Relaxed structures: In2GaAlSb4

In In2GaAlSb4, every Sb atom was replaced by P or As. Each began in the structure of In2GaAlSb4, and the atoms and the lattice relaxed within its symmetry.

In2GaAlSb4 (Amm2), relaxed in PBEsol (our DFT code):
{"group": "Amm2", "cell": {"a": 4.475, "b": 8.934, "c": 12.665}, "sites": [["Al", "2a", 0, 0, 0.4999], ["Ga", "2a", 0, 0, 0.0003], ["In", "4e", 0.5, 0.2497, 0.7501], ["Sb", "2b", 0.5, 0, 0.1165], ["Sb", "2b", 0.5, 0, 0.6165], ["Sb", "4d", 0, 0.249, 0.8833]]}

In2GaAlP4 (Amm2), relaxed in r2SCAN (our DFT code):
{"group": "Amm2", "cell": {"a": 4.011, "b": 8.019, "c": 11.409}, "sites": [["Al", "2a", 0, 0, 0.5002], ["Ga", "2a", 0, 0, 0.9999], ["In", "4e", 0.5, 0.2496, 0.75], ["P", "2b", 0.5, 0, 0.1144], ["P", "2b", 0.5, 0, 0.6137], ["P", "4d", 0, 0.25, 0.3859]]}

In2GaAlP4 (Amm2), relaxed in PBEsol (our DFT code):
{"group": "Amm2", "cell": {"a": 4.0, "b": 7.996, "c": 11.352}, "sites": [["Al", "2a", 0, 0, 0.5001], ["Ga", "2a", 0, 0, 0], ["In", "4e", 0.5, 0.2497, 0.75], ["P", "2b", 0.5, 0, 0.1145], ["P", "2b", 0.5, 0, 0.6139], ["P", "4d", 0, 0.2498, 0.8857]]}

In2GaAlP4 (Amm2), relaxed in LDA (CP2K):
{"group": "Amm2", "cell": {"a": 3.973, "b": 7.941, "c": 11.28}, "sites": [["Al", "2a", 0, 0, 0.5002], ["Ga", "2a", 0, 0, 0.9999], ["In", "4e", 0.5, 0.2496, 0.75], ["P", "2b", 0.5, 0, 0.1145], ["P", "2b", 0.5, 0, 0.6137], ["P", "4d", 0, 0.25, 0.3858]]}

In2GaAlAs4 (Amm2), relaxed in r2SCAN (our DFT code):
{"group": "Amm2", "cell": {"a": 4.157, "b": 8.309, "c": 11.813}, "sites": [["Al", "2a", 0, 0, 0.5003], ["As", "2b", 0.5, 0, 0.1151], ["As", "2b", 0.5, 0, 0.6141], ["As", "4d", 0, 0.2498, 0.3853], ["Ga", "2a", 0, 0, 0.9998], ["In", "4e", 0.5, 0.2494, 0.75]]}

In2GaAlAs4 (Amm2), relaxed in PBEsol (our DFT code):
{"group": "Amm2", "cell": {"a": 4.151, "b": 8.295, "c": 11.764}, "sites": [["Al", "2a", 0, 0, 0.5002], ["As", "2b", 0.5, 0, 0.1152], ["As", "2b", 0.5, 0, 0.6144], ["As", "4d", 0, 0.25, 0.8851], ["Ga", "2a", 0, 0, 0.9999], ["In", "4e", 0.5, 0.2495, 0.75]]}

In2GaAlAs4 (Amm2), relaxed in LDA (CP2K):
{"group": "Amm2", "cell": {"a": 4.123, "b": 8.238, "c": 11.684}, "sites": [["Al", "2a", 0, 0, 0.5002], ["As", "2b", 0.5, 0, 0.1153], ["As", "2b", 0.5, 0, 0.6141], ["As", "4d", 0, 0.2498, 0.3852], ["Ga", "2a", 0, 0, 0.9999], ["In", "4e", 0.5, 0.2494, 0.75]]}

In2GaAlAs4 (Amm2), held on the lattice of In2GaAlSb4, relaxed in r2SCAN (our DFT code):
{"group": "Amm2", "cell": {"a": 4.49, "b": 8.973, "c": 12.731}, "sites": [["Al", "2a", 0, 0, 0.5001], ["As", "2b", 0.5, 0, 0.1167], ["As", "2b", 0.5, 0, 0.6154], ["As", "4d", 0, 0.2488, 0.3839], ["Ga", "2a", 0, 0, 0], ["In", "4e", 0.5, 0.2497, 0.75]]}

In2GaAlAs4 (Amm2), held on the lattice of In2GaAlSb4, relaxed in PBEsol (our DFT code):
{"group": "Amm2", "cell": {"a": 4.475, "b": 8.934, "c": 12.665}, "sites": [["Al", "2a", 0, 0, 0.5001], ["As", "2b", 0.5, 0, 0.1167], ["As", "2b", 0.5, 0, 0.6156], ["As", "4d", 0, 0.2491, 0.3837], ["Ga", "2a", 0, 0, 0], ["In", "4e", 0.5, 0.2498, 0.75]]}

In2GaAlAs4 (Amm2), held on the lattice of In2GaAlSb4, relaxed in LDA (CP2K):
{"group": "Amm2", "cell": {"a": 4.435, "b": 8.855, "c": 12.56}, "sites": [["Al", "2a", 0, 0, 0.5002], ["As", "2b", 0.5, 0, 0.1168], ["As", "2b", 0.5, 0, 0.6158], ["As", "4d", 0, 0.2493, 0.3836], ["Ga", "2a", 0, 0, 0.9999], ["In", "4e", 0.5, 0.2497, 0.7501]]}
